Crystal record: LaIrGaN (P4/nmm)

LaIrGaN was built from LaPtGaN (P4/nmm) by replacing Pt by Ir.

Structure relaxed by r2SCAN in a DFT program. Relaxed separately: the hybrid HSE06, PBEsol and the machine-learned potential PET-OMAD-S.

Computing times, on virtual CPUs of a shared Intel Xeon server
Method | k-points | One run
r2SCAN | 9×9×4 | 87 s on 1 CPU
PBEsol | 9×9×4 | 42 s on 1 CPU
r2SCAN+SOC | 9×9×4 | 3 min on 1 CPU
HSE03 | 7×7×3 | 1.8 min on 2 CPUs
HSE06 | 7×7×3 | 2.6 min on 2 CPUs
PET-OMAD-S | n/a | under 1 s on 1 CPU
One run is the wall time to compute the 8-atom cell from scratch, at fixed geometry with those k-points, plus any analysis of its bands, orbitals and charges, which differs between methods.

HSE06 tends to make a metal's bands too wide and its moments too large, so a GGA is often nearer to measurement. The density of states is a broadened average over interpolated bands, and can be 20% or more from the value at the Fermi level itself.

The crystal is tetragonal (P4/nmm). Its primitive cell in fractional coordinates:
a, b, c = 3.993, 3.993, 8.762 Å; α, β, γ = 90°, 90°, 90°
N 0.5 0 0.6179
N 0 0.5 0.3821
Ga 0.5 0 0.838
Ga 0 0.5 0.162
La 0.5 0 0.3507
La 0 0.5 0.6493
Ir 0 0 0
Ir 0.5 0.5 0

Property | Method and value
Formation energy (eV/atom) | r2SCAN gives −0.971, HSE06 gives −0.902, PBEsol gives −0.849, PET-OMAD-S gives −0.795
Volume per atom (Å³) | r2SCAN gives 17.46, HSE06 gives 17.46, PBEsol gives 17.05, PET-OMAD-S gives 17.23
Bulk modulus (GPa) | HSE06 gives 140, PBEsol gives 144, PET-OMAD-S gives 130
Density of states at E_F (states/eV per atom) | r2SCAN gives 0.33, HSE06 gives 0.21, PBEsol gives 0.38
Highest phonon at Γ (cm⁻¹) | HSE06 gives 639, PET-OMAD-S gives 634

It has no band gap in r2SCAN. It has none in HSE03 or HSE06 either.

At 0 K, PBEsol finds no imaginary vibration at the zone centre.